Relaxed structures: TiCu2Al

In TiCu2Al, one Al atom in 8 was replaced by Zn, Ga or Cd. All runs used one cell of 32 atoms, in which the atoms and the lattice relaxed.

TiCu2Al (Fm-3m), relaxed in BEEF-vdW (VASP):
{"group": "Fm-3m", "cell": {"a": 6.053}, "sites": [["Al", "4b", 0, 0, 0.5], ["Cu", "8c", 0.25, 0.25, 0.25], ["Ti", "4a", 0, 0, 0]]}

Zn substituting for Al in TiCu2Al (Fm-3m), 1 in 8, relaxed in r2SCAN (our DFT code):
{"group": "Fm-3m", "cell": {"a": 11.949}, "sites": [["Al", "4a", 0, 0, 0], ["Al", "24d", 0, 0.25, 0.25], ["Cu", "32f", 0.1249, 0.1249, 0.1249], ["Cu", "32f", 0.1251, 0.1251, 0.3749], ["Ti", "8c", 0.25, 0.25, 0.25], ["Ti", "24e", 0, 0, 0.2503], ["Zn", "4b", 0, 0, 0.5]]}

Zn substituting for Al in TiCu2Al (Fm-3m), 1 in 8, relaxed in PBEsol (our DFT code):
{"group": "Fm-3m", "cell": {"a": 11.902}, "sites": [["Al", "4a", 0, 0, 0], ["Al", "24d", 0, 0.25, 0.25], ["Cu", "32f", 0.1248, 0.1248, 0.1248], ["Cu", "32f", 0.1251, 0.1251, 0.3749], ["Ti", "8c", 0.25, 0.25, 0.25], ["Ti", "24e", 0, 0, 0.2504], ["Zn", "4b", 0, 0, 0.5]]}

Zn substituting for Al in TiCu2Al (Fm-3m), 1 in 8, relaxed in BEEF-vdW (VASP):
{"group": "Fm-3m", "cell": {"a": 12.1}, "sites": [["Al", "4a", 0, 0, 0], ["Al", "24d", 0, 0.25, 0.25], ["Cu", "32f", 0.1249, 0.1249, 0.1249], ["Cu", "32f", 0.1254, 0.1254, 0.3746], ["Ti", "8c", 0.25, 0.25, 0.25], ["Ti", "24e", 0, 0, 0.2501], ["Zn", "4b", 0, 0, 0.5]]}

Zn substituting for Al in TiCu2Al (Fm-3m), 1 in 8, relaxed in r2SCAN+SOC (our DFT code):
{"group": "Fm-3m", "cell": {"a": 11.949}, "sites": [["Al", "4a", 0, 0, 0], ["Al", "24d", 0, 0.25, 0.25], ["Cu", "32f", 0.1249, 0.1249, 0.1249], ["Cu", "32f", 0.1251, 0.1251, 0.3749], ["Ti", "8c", 0.25, 0.25, 0.25], ["Ti", "24e", 0, 0, 0.2503], ["Zn", "4b", 0, 0, 0.5]]}

Zn substituting for Al in TiCu2Al (Fm-3m), 1 in 8, relaxed in HISS (our DFT code):
{"group": "Fm-3m", "cell": {"a": 11.966}, "sites": [["Al", "4a", 0, 0, 0], ["Al", "24d", 0, 0.25, 0.25], ["Cu", "32f", 0.125, 0.125, 0.375], ["Cu", "32f", 0.1251, 0.1251, 0.1251], ["Ti", "8c", 0.25, 0.25, 0.25], ["Ti", "24e", 0, 0, 0.2492], ["Zn", "4b", 0, 0, 0.5]]}

Zn substituting for Al in TiCu2Al (Fm-3m), 1 in 8, relaxed in HSE06 (our DFT code):
{"group": "Fm-3m", "cell": {"a": 12.004}, "sites": [["Al", "4a", 0, 0, 0], ["Al", "24d", 0, 0.25, 0.25], ["Cu", "32f", 0.1251, 0.1251, 0.3749], ["Cu", "32f", 0.1251, 0.1251, 0.1251], ["Ti", "8c", 0.25, 0.25, 0.25], ["Ti", "24e", 0, 0, 0.2493], ["Zn", "4b", 0, 0, 0.5]]}

Ga substituting for Al in TiCu2Al (Fm-3m), 1 in 8, relaxed in r2SCAN (our DFT code):
{"group": "Fm-3m", "cell": {"a": 11.958}, "sites": [["Al", "4a", 0, 0, 0], ["Al", "24d", 0, 0.25, 0.25], ["Cu", "32f", 0.1246, 0.1246, 0.1246], ["Cu", "32f", 0.1257, 0.1257, 0.3743], ["Ga", "4b", 0, 0, 0.5], ["Ti", "8c", 0.25, 0.25, 0.25], ["Ti", "24e", 0, 0, 0.2506]]}

Ga substituting for Al in TiCu2Al (Fm-3m), 1 in 8, relaxed in PBEsol (our DFT code):
{"group": "Fm-3m", "cell": {"a": 11.911}, "sites": [["Al", "4a", 0, 0, 0], ["Al", "24d", 0, 0.25, 0.25], ["Cu", "32f", 0.1245, 0.1245, 0.1245], ["Cu", "32f", 0.1257, 0.1257, 0.3743], ["Ga", "4b", 0, 0, 0.5], ["Ti", "8c", 0.25, 0.25, 0.25], ["Ti", "24e", 0, 0, 0.2507]]}

Ga substituting for Al in TiCu2Al (Fm-3m), 1 in 8, relaxed in BEEF-vdW (VASP):
{"group": "Fm-3m", "cell": {"a": 12.105}, "sites": [["Al", "4a", 0, 0, 0], ["Al", "24d", 0, 0.25, 0.25], ["Cu", "32f", 0.1246, 0.1246, 0.1246], ["Cu", "32f", 0.126, 0.126, 0.374], ["Ga", "4b", 0, 0, 0.5], ["Ti", "8c", 0.25, 0.25, 0.25], ["Ti", "24e", 0, 0, 0.2506]]}

Ga substituting for Al in TiCu2Al (Fm-3m), 1 in 8, relaxed in r2SCAN+SOC (our DFT code):
{"group": "Fm-3m", "cell": {"a": 11.958}, "sites": [["Al", "4a", 0, 0, 0], ["Al", "24d", 0, 0.25, 0.25], ["Cu", "32f", 0.1246, 0.1246, 0.1246], ["Cu", "32f", 0.1257, 0.1257, 0.3743], ["Ga", "4b", 0, 0, 0.5], ["Ti", "8c", 0.25, 0.25, 0.25], ["Ti", "24e", 0, 0, 0.2506]]}

Ga substituting for Al in TiCu2Al (Fm-3m), 1 in 8, relaxed in HISS (our DFT code):
{"group": "Fm-3m", "cell": {"a": 11.969}, "sites": [["Al", "4a", 0, 0, 0], ["Al", "24d", 0, 0.25, 0.25], ["Cu", "32f", 0.1248, 0.1248, 0.1248], ["Cu", "32f", 0.1253, 0.1253, 0.3747], ["Ga", "4b", 0, 0, 0.5], ["Ti", "8c", 0.25, 0.25, 0.25], ["Ti", "24e", 0, 0, 0.2496]]}

Ga substituting for Al in TiCu2Al (Fm-3m), 1 in 8, relaxed in HSE06 (our DFT code):
{"group": "Fm-3m", "cell": {"a": 12.008}, "sites": [["Al", "4a", 0, 0, 0], ["Al", "24d", 0, 0.25, 0.25], ["Cu", "32f", 0.1248, 0.1248, 0.1248], ["Cu", "32f", 0.1255, 0.1255, 0.3745], ["Ga", "4b", 0, 0, 0.5], ["Ti", "8c", 0.25, 0.25, 0.25], ["Ti", "24e", 0, 0, 0.2496]]}

Cd substituting for Al in TiCu2Al (Fm-3m), 1 in 8, relaxed in r2SCAN (our DFT code):
{"group": "Fm-3m", "cell": {"a": 12.004}, "sites": [["Al", "4a", 0, 0, 0], ["Al", "24d", 0, 0.25, 0.25], ["Cd", "4b", 0, 0, 0.5], ["Cu", "32f", 0.1255, 0.1255, 0.1255], ["Cu", "32f", 0.1284, 0.1284, 0.3716], ["Ti", "8c", 0.25, 0.25, 0.25], ["Ti", "24e", 0, 0, 0.2481]]}

Cd substituting for Al in TiCu2Al (Fm-3m), 1 in 8, relaxed in PBEsol (our DFT code):
{"group": "Fm-3m", "cell": {"a": 11.954}, "sites": [["Al", "4a", 0, 0, 0], ["Al", "24d", 0, 0.25, 0.25], ["Cd", "4b", 0, 0, 0.5], ["Cu", "32f", 0.1253, 0.1253, 0.1253], ["Cu", "32f", 0.1284, 0.1284, 0.3716], ["Ti", "8c", 0.25, 0.25, 0.25], ["Ti", "24e", 0, 0, 0.2486]]}

Cd substituting for Al in TiCu2Al (Fm-3m), 1 in 8, relaxed in BEEF-vdW (VASP):
{"group": "Fm-3m", "cell": {"a": 12.158}, "sites": [["Al", "4a", 0, 0, 0], ["Al", "24d", 0, 0.25, 0.25], ["Cd", "4b", 0, 0, 0.5], ["Cu", "32f", 0.1255, 0.1255, 0.1255], ["Cu", "32f", 0.1286, 0.1286, 0.3714], ["Ti", "8c", 0.25, 0.25, 0.25], ["Ti", "24e", 0, 0, 0.248]]}

Cd substituting for Al in TiCu2Al (Fm-3m), 1 in 8, relaxed in r2SCAN+SOC (our DFT code):
{"group": "Fm-3m", "cell": {"a": 12.004}, "sites": [["Al", "4a", 0, 0, 0], ["Al", "24d", 0, 0.25, 0.25], ["Cd", "4b", 0, 0, 0.5], ["Cu", "32f", 0.1255, 0.1255, 0.1255], ["Cu", "32f", 0.1284, 0.1284, 0.3716], ["Ti", "8c", 0.25, 0.25, 0.25], ["Ti", "24e", 0, 0, 0.2481]]}

Cd substituting for Al in TiCu2Al (Fm-3m), 1 in 8, relaxed in HISS (our DFT code):
{"group": "Fm-3m", "cell": {"a": 12.018}, "sites": [["Al", "4a", 0, 0, 0], ["Al", "24d", 0, 0.25, 0.25], ["Cd", "4b", 0, 0, 0.5], ["Cu", "32f", 0.126, 0.126, 0.126], ["Cu", "32f", 0.1278, 0.1278, 0.3722], ["Ti", "8c", 0.25, 0.25, 0.25], ["Ti", "24e", 0, 0, 0.2464]]}

Cd substituting for Al in TiCu2Al (Fm-3m), 1 in 8, relaxed in HSE06 (our DFT code):
{"group": "Fm-3m", "cell": {"a": 12.056}, "sites": [["Al", "4a", 0, 0, 0], ["Al", "24d", 0, 0.25, 0.25], ["Cd", "4b", 0, 0, 0.5], ["Cu", "32f", 0.1259, 0.1259, 0.1259], ["Cu", "32f", 0.1279, 0.1279, 0.3721], ["Ti", "8c", 0.25, 0.25, 0.25], ["Ti", "24e", 0, 0, 0.2466]]}
